Relaxed structures: BP

Biaxial strain was applied to BP in the (0001) plane. Positive strain is tensile. The atoms and the rest of the lattice relaxed, so that the only stress is the imposed one.

BP (P63/mmc), -1.5% biaxial strain in the (0001) plane, relaxed in r2SCAN+rVV10 (VASP):
{"group": "P6_3/mmc", "cell": {"a": 3.151, "c": 7.899}, "sites": [["B", "2c", "1/3", "2/3", 0.25], ["P", "2d", "1/3", "2/3", 0.75]]}

BP (P63/mmc), -1.5% biaxial strain in the (0001) plane, relaxed in rev-vdW-DF2 (VASP):
{"group": "P6_3/mmc", "cell": {"a": 3.162, "c": 7.722}, "sites": [["B", "2c", "1/3", "2/3", 0.25], ["P", "2d", "1/3", "2/3", 0.75]]}

BP (P63/mmc), -0.75% biaxial strain in the (0001) plane, relaxed in r2SCAN+rVV10 (VASP):
{"group": "P6_3/mmc", "cell": {"a": 3.175, "c": 7.901}, "sites": [["B", "2c", "1/3", "2/3", 0.25], ["P", "2d", "1/3", "2/3", 0.75]]}

BP (P63/mmc), -0.75% biaxial strain in the (0001) plane, relaxed in rev-vdW-DF2 (VASP):
{"group": "P6_3/mmc", "cell": {"a": 3.186, "c": 7.728}, "sites": [["B", "2c", "1/3", "2/3", 0.25], ["P", "2d", "1/3", "2/3", 0.75]]}

BP (P63/mmc), +0.75% biaxial strain in the (0001) plane, relaxed in r2SCAN+rVV10 (VASP):
{"group": "P6_3/mmc", "cell": {"a": 3.223, "c": 7.901}, "sites": [["B", "2c", "1/3", "2/3", 0.25], ["P", "2d", "1/3", "2/3", 0.75]]}

BP (P63/mmc), +0.75% biaxial strain in the (0001) plane, relaxed in rev-vdW-DF2 (VASP):
{"group": "P6_3/mmc", "cell": {"a": 3.234, "c": 7.731}, "sites": [["B", "2c", "1/3", "2/3", 0.25], ["P", "2d", "1/3", "2/3", 0.75]]}

BP (P63/mmc), +1.5% biaxial strain in the (0001) plane, relaxed in r2SCAN+rVV10 (VASP):
{"group": "P6_3/mmc", "cell": {"a": 3.247, "c": 7.903}, "sites": [["B", "2c", "1/3", "2/3", 0.25], ["P", "2d", "1/3", "2/3", 0.75]]}

BP (P63/mmc), +1.5% biaxial strain in the (0001) plane, relaxed in rev-vdW-DF2 (VASP):
{"group": "P6_3/mmc", "cell": {"a": 3.258, "c": 7.731}, "sites": [["B", "2c", "1/3", "2/3", 0.25], ["P", "2d", "1/3", "2/3", 0.75]]}

BP (P63/mmc), +1.5% biaxial strain in the (0001) plane, other dimensions held, relaxed in r2SCAN+rVV10 (VASP):
{"group": "P6_3/mmc", "cell": {"a": 3.247, "c": 7.897}, "sites": [["B", "2c", "1/3", "2/3", 0.25], ["P", "2d", "1/3", "2/3", 0.75]]}

BP (P63/mmc), +1.5% biaxial strain in the (0001) plane, other dimensions held, relaxed in rev-vdW-DF2 (VASP):
{"group": "P6_3/mmc", "cell": {"a": 3.258, "c": 7.739}, "sites": [["B", "2c", "1/3", "2/3", 0.25], ["P", "2d", "1/3", "2/3", 0.75]]}
